Crystal record: Ta2WCo9 (R3m)

The starting structure is that of TaCo3 (R-3m), with 1/3 of the Ta replaced by W in one ordered arrangement.

Method
PBEsol: plane-wave DFT (VASP), gave the structure
MACE-MPA-0: machine-learned potential, relaxed for itself
MS2: meta-GGA DFT (GPAW), at the PBEsol geometry

Computing times, on virtual CPUs of a shared server
Method | k-points | One run
PBEsol (VASP) | 7×7×7 | not given
MS2 (GPAW) | 7×7×7 | 7.5 min on 8 CPUs
MACE-MPA-0 | n/a | under 1 s on 1 CPU
One run is the wall time to compute the 12-atom cell from scratch, at fixed geometry with those k-points, plus any analysis of its bands, orbitals and charges, which differs between methods.

The density of states is a broadened average over interpolated bands, and can be 20% or more from the value at the Fermi level itself. The properties listed below are for a state with no moment on Co. The k-mesh alone can make changes of about 3% in the density of states, so its trend here is hardly resolved.

Structure
The crystal is trigonal (R3m). Its primitive cell in extended XYZ format, in Å:
12
Lattice="0 -2.5344 -4.3898 0 -5.0689 0 -6.1409 2.5344 1.4633" pbc="T T T"
Co -0.019 -3.815 -2.203
Co -0.019 -6.322 -2.203
Co -0.019 -5.069 -4.374
Co -2.03 -2.534 -2.845
Co -2.03 -1.338 -0.772
Co -2.03 -3.731 -0.772
Co -4.09 -1.326 -2.161
Co -4.09 -2.534 -0.068
Co -4.09 -3.743 -2.161
Ta -6.135 -5.069 -2.927
Ta -4.041 0 0
W -2.111 -5.069 -2.927

Properties
Method | Formation energy (eV/atom) | Volume per atom (Å³) | Bulk modulus (GPa) | Density of states within 0.4 eV of E_F (states/eV per atom)
PBEsol | −0.234 | 11.39 | n/a | 0.97
MACE-MPA-0 | −0.178 | 11.99 | 243 | n/a
MS2 | n/a | n/a | n/a | 0.71

It has no band gap in PBEsol, and the states at the Fermi level are mainly Co d.

Stability
At 0 K, MACE-MPA-0 finds no imaginary vibration in a supercell of 48 atoms.